Relaxed structures: Mg2Sc2Ag3

Films of Mg2Sc2Ag3 with (0001) faces were cut to different thicknesses. Each has the bulk's composition, and bare surfaces. Indices refer to the conventional cell of the ordered crystal (R-3m). The in-plane lattice was held at the bulk's, and all atoms relaxed.

Mg2Sc2Ag3 (R-3m), relaxed in PBEsol:
{"group": "R-3m", "cell": {"a": 4.784, "c": 21.254}, "sites": [["Ag", "3a", 0, 0, 0], ["Ag", "6c", 0, 0, 0.2578], ["Mg", "6c", 0, 0, 0.1314], ["Sc", "6c", 0, 0, 0.389]]}

Mg2Sc2Ag3 (R-3m), relaxed in r2SCAN+SOC:
{"group": "R-3m", "cell": {"a": 4.824, "c": 21.368}, "sites": [["Ag", "3a", 0, 0, 0], ["Ag", "6c", 0, 0, 0.2573], ["Mg", "6c", 0, 0, 0.1316], ["Sc", "6c", 0, 0, 0.3892]]}

The (0001) surface of Mg2Sc2Ag3 (R-3m), 7.1 Å film, relaxed in r2SCAN:
7
Lattice="4.8261 0 0 -2.4131 4.1795 0 0 0 18.585" pbc="T T F"
Mg 2.413 1.393 6.503
Ag 0 0 7.446
Sc 0 2.786 8.242
Ag 2.413 1.393 9.293
Sc 0 0 10.343
Ag 0 2.786 11.139
Mg 2.413 1.393 12.082

The (0001) surface of Mg2Sc2Ag3 (R-3m), 7.1 Å film, relaxed in PBEsol:
7
Lattice="4.7835 0 0 -2.3918 4.1427 0 0 0 18.585" pbc="T T F"
Mg 2.392 1.381 6.501
Ag 0 0 7.478
Sc 0 2.762 8.243
Ag 2.392 1.381 9.293
Sc 0 0 10.342
Ag 0 2.762 11.107
Mg 2.392 1.381 12.084

The (0001) surface of Mg2Sc2Ag3 (R-3m), 7.1 Å film, relaxed in r2SCAN+SOC:
7
Lattice="4.8243 0 0 -2.4122 4.178 0 0 0 18.585" pbc="T T F"
Mg 2.412 1.393 6.503
Ag 0 0 7.451
Sc 0 2.785 8.24
Ag 2.412 1.393 9.293
Sc 0 0 10.345
Ag 0 2.785 11.134
Mg 2.412 1.393 12.082

The (0001) surface of Mg2Sc2Ag3 (R-3m), 14.2 Å film, relaxed in r2SCAN:
14
Lattice="4.8261 0 0 -2.4131 4.1795 0 0 0 25.6696" pbc="T T F"
Mg 2.413 1.393 6.436
Ag 0 0 7.439
Sc 0 2.786 8.109
Ag 2.413 1.393 9.276
Sc 0 0 10.328
Ag 0 2.786 10.919
Mg 2.413 1.393 12.053
Mg 0 2.786 13.617
Ag 2.413 1.393 14.751
Sc 0 0 15.341
Ag 0 2.786 16.393
Sc 2.413 1.393 17.561
Ag 0 0 18.231
Mg 0 2.786 19.233

The (0001) surface of Mg2Sc2Ag3 (R-3m), 14.2 Å film, relaxed in PBEsol:
14
Lattice="4.7835 0 0 -2.3918 4.1427 0 0 0 25.6696" pbc="T T F"
Mg 2.392 1.381 6.467
Ag 0 0 7.491
Sc 0 2.762 8.135
Ag 2.392 1.381 9.303
Sc 0 0 10.347
Ag 0 2.762 10.913
Mg 2.392 1.381 12.059
Mg 0 2.762 13.61
Ag 2.392 1.381 14.757
Sc 0 0 15.322
Ag 0 2.762 16.366
Sc 2.392 1.381 17.534
Ag 0 0 18.179
Mg 0 2.762 19.203

The (0001) surface of Mg2Sc2Ag3 (R-3m), 14.2 Å film, relaxed in r2SCAN+SOC:
14
Lattice="4.8243 0 0 -2.4122 4.178 0 0 0 25.6696" pbc="T T F"
Mg 2.412 1.393 6.441
Ag 0 0 7.441
Sc 0 2.785 8.11
Ag 2.412 1.393 9.279
Sc 0 0 10.327
Ag 0 2.785 10.918
Mg 2.412 1.393 12.053
Mg 0 2.785 13.616
Ag 2.412 1.393 14.752
Sc 0 0 15.342
Ag 0 2.785 16.391
Sc 2.412 1.393 17.559
Ag 0 0 18.229
Mg 0 2.785 19.229

The (0001) surface of Mg2Sc2Ag3 (R-3m), 21.3 Å film, relaxed in r2SCAN:
21
Lattice="4.8261 0 0 -2.4131 4.1795 0 0 0 32.7541" pbc="T T F"
Mg 2.413 1.393 6.414
Ag 0 0 7.435
Sc 0 2.786 8.082
Ag 2.413 1.393 9.256
Sc 0 0 10.323
Ag 0 2.786 10.876
Mg 2.413 1.393 12.029
Mg 0 2.786 13.57
Ag 2.413 1.393 14.721
Sc 0 0 15.208
Ag 0 2.786 16.377
Sc 2.413 1.393 17.546
Ag 0 0 18.034
Mg 0 2.786 19.185
Mg 0 0 20.725
Ag 0 2.786 21.878
Sc 2.413 1.393 22.431
Ag 0 0 23.499
Sc 0 2.786 24.672
Ag 2.413 1.393 25.319
Mg 0 0 26.34

The (0001) surface of Mg2Sc2Ag3 (R-3m), 21.3 Å film, relaxed in PBEsol:
21
Lattice="4.7835 0 0 -2.3918 4.1427 0 0 0 32.7541" pbc="T T F"
Mg 2.392 1.381 6.468
Ag 0 0 7.505
Sc 0 2.762 8.133
Ag 2.392 1.381 9.303
Sc 0 0 10.361
Ag 0 2.762 10.898
Mg 2.392 1.381 12.056
Mg 0 2.762 13.589
Ag 2.392 1.381 14.746
Sc 0 0 15.216
Ag 0 2.762 16.377
Sc 2.392 1.381 17.538
Ag 0 0 18.008
Mg 0 2.762 19.165
Mg 0 0 20.698
Ag 0 2.762 21.856
Sc 2.392 1.381 22.394
Ag 0 0 23.451
Sc 0 2.762 24.621
Ag 2.392 1.381 25.249
Mg 0 0 26.286

The (0001) surface of Mg2Sc2Ag3 (R-3m), 21.3 Å film, relaxed in r2SCAN+SOC:
21
Lattice="4.8243 0 0 -2.4122 4.178 0 0 0 32.7541" pbc="T T F"
Mg 2.412 1.393 6.421
Ag 0 0 7.436
Sc 0 2.785 8.084
Ag 2.412 1.393 9.257
Sc 0 0 10.323
Ag 0 2.785 10.876
Mg 2.412 1.393 12.03
Mg 0 2.785 13.57
Ag 2.412 1.393 14.722
Sc 0 0 15.209
Ag 0 2.785 16.377
Sc 2.412 1.393 17.545
Ag 0 0 18.032
Mg 0 2.785 19.184
Mg 0 0 20.724
Ag 0 2.785 21.878
Sc 2.412 1.393 22.431
Ag 0 0 23.497
Sc 0 2.785 24.67
Ag 2.412 1.393 25.318
Mg 0 0 26.333
